Computed properties of Pb2CdSn2S5 (R-3m)

The starting structure is that of PbS (Fm-3m), with 1/5 of the Pb replaced by Cd and 2/5 of the Pb replaced by Sn in one ordered arrangement.

Our DFT code relaxed the cell in r2SCAN, with our DFT code's soft PAW datasets, plane waves to 500 eV, Gaussian smearing of 0.1 eV. That geometry also served for the hybrid HSE06 (our DFT code) and the hybrid r2SCANh+SOC (our DFT code). A copy was also relaxed with PBEsol (our DFT code).

Computing times, on virtual CPUs of a shared AMD EPYC server
Method | k-points | One run
r2SCAN (our DFT code) | 9×9×9 | 2.9 min on 1 CPU
r2SCAN (VASP) | 9×9×9 | not given
PBEsol (our DFT code) | 9×9×9 | 86 s on 1 CPU
HSE06 (our DFT code) | 9×9×9 | 2.7 min on 16 CPUs
r2SCANh+SOC (our DFT code) | 5×5×5 | 2.6 min on 16 CPUs
One run is the wall time to compute the 10-atom cell from scratch, at fixed geometry with those k-points, plus any analysis of its bands, orbitals and charges, which differs between methods.

The formation energy's elemental references include the S8 molecule. r2SCANh is a global hybrid on r2SCAN.

Band gap (eV): r2SCAN gives 0.44, HSE06 gives 0.64, PBEsol gives 0.08, r2SCANh+SOC gives 0.54
Formation energy (eV/atom): r2SCAN gives −0.574, PBEsol gives −0.511
Volume per atom (Å³): r2SCAN gives 24.51, PBEsol gives 23.67
Harmonic-mean hole mass (m_e): r2SCAN gives 0.22

In r2SCAN the gap is nearly direct; the valence edge is mainly S p and Sn s; the conduction edge is mainly Pb p and Sn p. AK13 in the program VASP disagrees on the band gap, giving 1.24 eV.

At 0 K, the machine-learned potential PET-OMat-S finds a vibration that is very soft or unstable.

The crystal is trigonal, R-3m (No. 166, hexagonal axes), with a = 4.113 Å, c = 50.181 Å. Its sites are S 6c (0, 0, 0.0958), 3b (0, 0, 1/2), 6c (0, 0, 0.3042); Cd 3a (0, 0, 0); Sn 6c (0, 0, 0.3960); Pb 6c (0, 0, 0.2020). Cd has 6 S at 2.79 Å; Sn has 6 S at 2.90 to 2.91 Å; Pb has 6 S at 2.96 to 2.97 Å.